Relaxed structures: C

The crystal structure of C was changed from diamond to P63/mmc, P43212 or R-3. The composition was held, and the atoms and the lattice relaxed within each structure's symmetry.

C (P63/mmc), relaxed in PBE (GPAW):
{"group": "P6_3/mmc", "cell": {"a": 2.516, "c": 8.296}, "sites": [["C", "4e", 0, 0, 0.093], ["C", "4f", "1/3", "2/3", 0.1555]]}

C (P43212), relaxed in PBE (GPAW):
{"group": "P4_32_12", "cell": {"a": 3.799, "c": 4.675}, "sites": [["C", "4a", 0.0757, 0.0757, 0], ["C", "8b", 0.1208, "2/3", 0.9666]]}

C (R-3), relaxed in PBE (GPAW):
{"group": "R-3", "cell": {"a": 6.35, "c": 3.868}, "sites": [["C", "6c", 0, 0, 0.3009], ["C", "18f", 0.0396, 0.2698, 0.2702]]}
